Relaxed structures: HfZrO4

One point defect at a time was put into HfZrO4: O vacancy (site 1 of 4); O vacancy (site 2 of 4); Hf interstitial. The perfect cell has 24 atoms. Its lattice was held, and the atoms relaxed.

A neutral O vacancy (site 1 of 4) in HfZrO4 (Pc), 24-atom cell, relaxed in PBE (VASP):
23
Lattice="-4.2732 0 -5.2718 5.1664 5.2169 -0.0046 5.1664 -5.2169 -0.0046" pbc="T T T"
O 3.705 1.4 -5.153
O -1.442 1.317 -5.149
O 0.371 -0.901 -4.491
O 5.577 -0.909 -4.491
Zr -3.035 0.219 -4.155
Zr 2.098 0.232 -4.177
Hf 4.359 -2.385 -3.731
Hf 4.387 2.82 -3.736
O 0.954 -3.468 -3.462
O 0.902 1.717 -3.444
O 2.815 3.939 -2.805
O 2.793 -1.263 -2.725
O 3.293 -3.954 -2.504
O 3.268 1.266 -2.52
O 5.136 -1.702 -1.861
O 5.138 3.518 -1.831
Zr 1.7 -2.833 -1.518
Zr 1.68 2.373 -1.533
Hf 3.915 -0.236 -1.113
Hf 9.106 -0.237 -1.11
O 0.474 0.883 -0.81
O 5.639 0.888 -0.802
O 7.524 -1.34 -0.127

A neutral O vacancy (site 2 of 4) in HfZrO4 (Pc), 24-atom cell, relaxed in PBE (VASP):
23
Lattice="-4.2732 0 -5.2718 5.1664 5.2169 -0.0046 5.1664 -5.2169 -0.0046" pbc="T T T"
O 3.739 1.335 -5.188
O -1.447 1.33 -5.094
O 0.43 -0.919 -4.495
O 5.551 -0.891 -4.492
Zr -3.042 0.226 -4.154
Zr 2.132 0.222 -4.176
Hf 4.376 -2.366 -3.754
Hf 4.391 2.844 -3.731
O 0.932 -3.495 -3.446
O 0.911 1.719 -3.448
O 2.808 -1.29 -2.759
O 2.825 4.012 -2.75
O 3.271 1.27 -2.509
O 5.126 -1.701 -1.863
O 5.123 3.518 -1.869
Zr 1.688 -2.849 -1.522
Zr 1.662 2.373 -1.526
Hf 3.92 -0.239 -1.094
Hf 9.077 -0.239 -1.106
O 0.452 0.901 -0.833
O 5.627 0.884 -0.804
O 7.513 -1.352 -0.132
O 2.372 -1.346 -0.111
